Relaxed structures: In4Ga2P5As

In In4Ga2P5As, every Ga atom was replaced by B or Al. Each began in the structure of In4Ga2P5As, and the atoms and the lattice relaxed within its symmetry.

In4Al2P5As (Pm), held on the lattice of In4Ga2P5As, relaxed in PBE (VASP):
{"group": "Pm", "cell": {"a": 5.847, "b": 4.124, "c": 12.417, "beta": 90.06}, "sites": [["Al", "1b", 0.5006, 0.5, 0.5046], ["Al", "1b", 0.5021, 0.5, 0.8228], ["As", "1b", 0.2652, 0.5, 0.9887], ["In", "1a", 0.0007, 0, 0.6654], ["In", "1a", 0.0027, 0, 0.3422], ["In", "1a", 0.9867, 0, 0.9929], ["In", "1b", 0.5037, 0.5, 0.1724], ["P", "1a", 0.7221, 0, 0.8269], ["P", "1a", 0.723, 0, 0.5029], ["P", "1a", 0.7615, 0, 0.1698], ["P", "1b", 0.264, 0.5, 0.3474], ["P", "1b", 0.2677, 0.5, 0.6641]]}
